Computed properties of BaScAgTe3 (Cmcm)

This crystal was modelled from BaYAgSe3 (Cmcm) by replacing Y by Sc, then replacing Se by Te.

How was it computed?
r2SCAN: meta-GGA DFT (our DFT code), gave the structure
HSE06: hybrid DFT (our DFT code), at the r2SCAN geometry
PBEsol: plane-wave DFT (our DFT code), relaxed for itself

Computing times, on virtual CPUs of a shared Intel Xeon server
Method | k-points | One run
r2SCAN (our DFT code) | 6×6×3 | 2.2 min on 2 CPUs
PBEsol (our DFT code) | 6×6×3 | 2.1 min on 1 CPU
r2SCAN+D3(BJ)-ATM (our DFT code) | 6×6×3 | 67 s on 2 CPUs
HSE06 (our DFT code) | 4×4×1 | 86 s on 2 CPUs
DD-PBE0 (VASP) | 4×4×1 | not given
One run is the wall time to compute the 12-atom cell from scratch, at fixed geometry with those k-points, plus any analysis of its bands, orbitals and charges, which differs between methods. One run of DD-PBE0 (VASP) leaves out the run for its permittivity.

Spin-orbit coupling is left out of the properties listed below, though the crystal holds Te.

What does the calculation predict?
Band gap (eV): r2SCAN gives 0.70, HSE06 gives 1.08, PBEsol gives 0.26
Formation energy (eV/atom): r2SCAN gives −1.353, PBEsol gives −1.158
Volume per atom (Å³): r2SCAN gives 30.98, PBEsol gives 29.26
Bulk modulus (GPa): PBEsol gives 43
Harmonic-mean electron mass (m_e): r2SCAN gives 0.680
Harmonic-mean hole mass (m_e): r2SCAN gives 0.31

In r2SCAN the gap is indirect; the valence edge is mainly Te p; the conduction edge is mainly Sc d.

What is known of its stability?
At 0 K, r2SCAN finds no imaginary vibration at the zone centre.

Where are the atoms?
The crystal is orthorhombic (Cmcm). Its primitive cell in fractional coordinates:
a, b, c = 7.782, 7.782, 11.225 Å; α, β, γ = 90°, 90°, 146.85°
Te 0.9234 0.0766 0.25
Te 0.0766 0.9234 0.75
Te 0.6334 0.3666 0.0428
Te 0.3666 0.6334 0.9572
Te 0.3666 0.6334 0.5428
Te 0.6334 0.3666 0.4572
Sc 0 0 0
Sc 0 0 0.5
Ag 0.5345 0.4655 0.25
Ag 0.4655 0.5345 0.75
Ba 0.243 0.757 0.25
Ba 0.757 0.243 0.75

Sc has 6 Te at 3.02 to 3.03 Å.